Relaxed structures: Cu2PbO2

The amount of Zn in Cu2PbO2 was varied, by putting it in place of one Cu atom (site 2 of 2) in cells of 20 and 10 atoms. In each cell the atoms and the lattice relaxed.

Cu2PbO2 (C2/c), relaxed in PBE (VASP):
{"group": "C2/c", "cell": {"a": 8.269, "b": 8.462, "c": 6.102, "beta": 132.33}, "sites": [["Cu", "4a", 0, 0, 0], ["Cu", "4d", 0.25, 0.25, 0.5], ["O", "8f", 0.1731, 0.1784, 0.7081], ["Pb", "4e", 0, 0.3743, 0.75]]}

Cu2PbO2 (C2/c), relaxed in WC (SIESTA):
{"group": "C2/c", "cell": {"a": 8.129, "b": 8.043, "c": 5.907, "beta": 131.19}, "sites": [["Cu", "4a", 0, 0, 0], ["Cu", "4d", 0.25, 0.25, 0.5], ["O", "8f", 0.2133, 0.433, 0.2812], ["Pb", "4e", 0, 0.3596, 0.75]]}

Zn substituting for Cu (site 2 of 2) in Cu2PbO2 (C2/c), 12.5% Zn, relaxed in PBE (VASP):
20
Lattice="-3.3875 3.067 4.2221 -3.4015 2.9899 -4.1761 -5.7066 -6.0677 -0.0635" pbc="T T T"
Cu -3.464 3.019 -4.105
Pb -4.717 -0.038 -3.089
Cu -7.434 -4.49 -2.19
Cu -7.699 -1.542 -2.109
Cu -7.916 1.486 -2.109
Pb -4.475 -3.064 -1.097
Pb -4.953 3.019 -1.025
O -6.576 -1.742 -0.637
O -2.793 1.737 -0.609
O -9.015 1.767 -0.629
O -7.191 4.37 -0.515
Cu -9.349 0.025 -0.046
Cu -6.319 -0.006 -0.02
Cu -3.095 0.008 0.07
O -5.437 -4.31 0.611
O -3.438 -1.773 0.561
O -9.706 -1.703 0.562
O -5.957 1.691 0.687
Pb -7.561 -3.012 1.063
Zn -4.531 1.171 1.892

Zn substituting for Cu (site 2 of 2) in Cu2PbO2 (C2/c), 12.5% Zn, relaxed in WC (SIESTA):
20
Lattice="-3.255 3.128 4.0014 -3.3713 2.8993 -3.9312 -5.5848 -6.0539 -0.2393" pbc="T T T"
Pb -4.647 -0.062 -2.841
Cu -7.549 -1.619 -2.155
Cu -7.322 -4.525 -2.126
Cu -7.748 1.402 -2.083
Pb -4.79 3.011 -1.098
O -6.373 -1.743 -0.743
O -8.827 1.781 -0.634
O -6.911 4.319 -0.578
O -2.79 1.767 -0.367
Cu -6.208 0 -0.152
Cu -9.151 0.024 -0.107
Cu -2.992 -0.029 0.016
Cu -0.073 0.018 -0.003
O -5.383 -4.321 0.397
O -3.315 -1.812 0.361
O -9.481 -1.728 0.422
O -5.87 1.682 0.574
Pb -7.339 -2.911 1.034
Zn -4.504 1.193 1.764
Pb -7.629 0.026 2.682

Zn substituting for Cu (site 2 of 2) in Cu2PbO2 (C2/c), 25% Zn, relaxed in PBE (VASP) (doubtful):
10
Lattice="2.8663 3.193 4.2587 2.8692 2.8876 -4.0444 -0.5859 6.1135 0.2191" pbc="T T T"
O 3.038 4.662 -3.213
Pb 1.207 3.002 -0.906
O 2.942 7.906 -0.351
O 4.736 10.585 -0.195
Cu 2.579 6.164 0.31
Cu 5.548 6.183 0.264
O 2.235 4.331 0.707
Pb 3.81 9.249 1.442
Zn 1.12 7.264 2.104
Cu 1.162 4.722 2.208

Zn substituting for Cu (site 2 of 2) in Cu2PbO2 (C2/c), 25% Zn, relaxed in r2SCAN (VASP):
10
Lattice="2.7963 3.1719 4.2001 2.7991 2.8069 -3.9425 -0.5866 6.0254 0.262" pbc="T T T"
O 2.941 4.577 -3.101
Pb 1.172 2.945 -0.885
O 2.869 7.814 -0.275
O 4.625 10.416 -0.108
Cu 2.497 6.073 0.343
Cu 5.408 6.09 0.305
O 2.185 4.24 0.705
Pb 3.708 9.113 1.517
Zn 1.071 7.143 2.127
Cu 1.13 4.657 2.193

Zn substituting for Cu (site 2 of 2) in Cu2PbO2 (C2/c), 25% Zn, relaxed in WC (SIESTA):
10
Lattice="2.8087 3.2572 4.1366 2.717 2.7535 -3.7206 -0.62 6.0982 0.3472" pbc="T T T"
O 2.775 4.496 -2.812
Pb 1.126 2.935 -0.883
O 2.776 7.914 -0.056
Cu 2.481 6.119 0.428
Cu 5.317 6.125 0.434
O 2.183 4.277 0.732
Pb 3.644 9.275 1.792
Cu 1.123 4.721 2.206
Zn 0.996 7.228 2.201
O 1.921 7.767 3.792
